Crystal record: In2Ga4PAs5 (Pm)

The starting structure is that of GaAs (F-43m), with 1/3 of the Ga replaced by In and 1/6 of the As replaced by P in one ordered arrangement.

Method
Structure relaxed by PBE in the program VASP. Also run on that structure: LAK (VASP). Relaxed separately: the machine-learned potential PET-MAD-S 1.6.

Computing times, on virtual CPUs of a shared server
Method | k-points | One run
PBE (VASP) | 4×6×3 | 3.8 min on 2 CPUs
LAK (VASP) | 4×6×3 | 17 min on 2 CPUs
PET-MAD-S 1.6 | n/a | under 1 s on 1 CPU
One run is the wall time to compute the 12-atom cell from scratch, at fixed geometry with those k-points, plus any analysis of its bands, orbitals and charges, which differs between methods.

The formation energy's elemental references include orthorhombic P.

Structure
The crystal is monoclinic (Pm). Its primitive cell in POSCAR format:
In2Ga4PAs5
1.0
7.1833 0 0.0036
0 4.1412 0
-0.021 0 10.1341
P Ga As In
1 4 5 2
Direct
0.9838 0 0.7631
0.9928 0 0.9994
0.5045 0.5 0.9935
0.6774 0 0.6694
0.8324 0.5 0.3322
0.5154 0.5 0.7484
0.6821 0 0.4214
0.831 0.5 0.0851
0.1527 0.5 0.4166
0.3326 0 0.0655
0.1579 0.5 0.6775
0.3374 0 0.3278

Properties
Method | Band gap (eV) | Formation energy (eV/atom) | Volume per atom (Å³) | Bulk modulus (GPa)
PBE | 0.00 | −0.303 | 25.12 | n/a
PET-MAD-S 1.6 | n/a | −0.415 | 24.19 | 61
LAK | 0.79 | n/a | n/a | n/a

It has no band gap in PBE. The tight-binding model GFN1-xTB has no result, as it failed a test of convergence.

Stability
At 0 K, PET-MAD-S 1.6 finds no imaginary vibration in a supercell of 24 atoms.